Al3Sc6InGa2N12 (P-1)

This crystal was derived from YSc2InN4 (P2/m; itself made from ScN by substitution) by replacing Y by Al, then replacing 66.7% of the In by Ga in an ordered pattern.

How was it computed?
Structure relaxed by r2SCAN in the program VASP. Also run on that structure: the hybrid HSE06 (VASP). Relaxed separately: PBEsol (VASP).

Computing times, on virtual CPUs of a shared Intel Xeon server
Method | k-points | One run
r2SCAN (VASP) | 4×4×3 | 4.8 min on 6 CPUs
PBEsol (VASP) | 4×4×3 | 3 min on 4 CPUs
r2SCAN+rVV10 (VASP) | 4×4×3 | 12 min on 2 CPUs
HSE06 (VASP) | 2×2×2 | 9.7 min on 8 CPUs
One run is the wall time to compute the 24-atom cell from scratch, at fixed geometry with those k-points, plus any analysis of its bands, orbitals and charges, which differs between methods.

What does the calculation predict?
Property | r2SCAN | HSE06 | PBEsol
Band gap (eV) | 1.67 | 2.43 | 1.18
Formation energy (eV/atom) | −1.417 | n/a | −1.326
Volume per atom (Å³) | 10.45 | n/a | 10.33
Harmonic-mean hole mass (m_e) | 0.65 | n/a | 0.63

In r2SCAN the gap is direct in this ordered cell; the valence edge is mainly N p; the conduction edge is mainly Sc d.

What is known of its stability?
At 0 K, the machine-learned potential PET-OMat-S finds no imaginary vibration at the zone centre. Its r2SCAN energy of mixing from AlSc2InN4 and AlSc2GaN4 in the P2/m structure is +7 meV/atom.

Where are the atoms?
Triclinic, P-1 (No. 2), with a = 6.147 Å, b = 6.227 Å, c = 6.884 Å, α = 76.9°, β = 78.1°, γ = 90.0°
N 2i (0.576, 0.082, 0.159), 2i (0.090, 0.585, 0.176), 2i (0.250, 0.741, 0.491), 2i (0.098, 0.081, 0.159), 2i (0.247, 0.264, 0.494), 2i (0.573, 0.590, 0.159)
Sc 2i (0.832, 0.335, 0.164), 1f (1/2, 0, 1/2), 2i (0.167, 0.168, 0.834), 1h (1/2, 1/2, 1/2)
Al 2i (0.337, 0.833, 0.163), 1g (0, 1/2, 1/2)
Ga 2i (0.335, 0.337, 0.165)
In 1b (0, 0, 1/2)